Relaxed structures: Sb4Se5S

Sheets with different numbers of (010) layers were taken from layered Sb4Se5S, stacked as in the bulk. Indices refer to the conventional cell of the ordered crystal (Pmn21). Each sheet stands free in vacuum, and its atoms and in-plane lattice relaxed.

A sheet of Sb4Se5S (Pmn21), 1 layer, relaxed in PBE+D3(BJ) (VASP):
10
Lattice="9.3664 0 0 0 3.9752 0 0 0 18.0248" pbc="T T F"
Se 8.022 2.981 5.853
Sb 0.005 0.994 7.127
Se 4.236 0.994 7.205
Sb 5.996 2.981 8.074
S 1.454 2.981 8.899
Se 7.805 0.994 9.268
Sb 3.281 0.994 9.83
Se 5.035 2.981 10.69
Sb 0.095 2.981 10.986
Se 1.536 0.994 12.195

A sheet of Sb4Se5S (Pmn21), 2 layers, relaxed in PBE+D3(BJ) (VASP):
20
Lattice="10.9988 0 0 0 3.9526 0 0 0 23.8276" pbc="T T F"
Se 9.044 2.964 6.241
Se 5.952 0.988 7.077
Sb 10.651 0.988 7.267
Sb 7.222 2.964 8.374
S 1.474 2.964 8.543
Sb 3.534 0.988 9.224
Se 9.485 0.988 9.6
Se 5.021 2.964 10.38
Sb 0.382 2.964 10.79
Se 2.229 0.988 11.561
Se 7.728 2.964 12.266
Sb 5.881 0.988 13.037
Se 10.521 0.988 13.447
Se 3.986 2.964 14.228
Sb 9.033 2.964 14.604
S 6.973 0.988 15.285
Sb 1.723 0.988 15.454
Sb 5.152 2.964 16.56
Se 0.452 2.964 16.75
Se 3.545 0.988 17.586
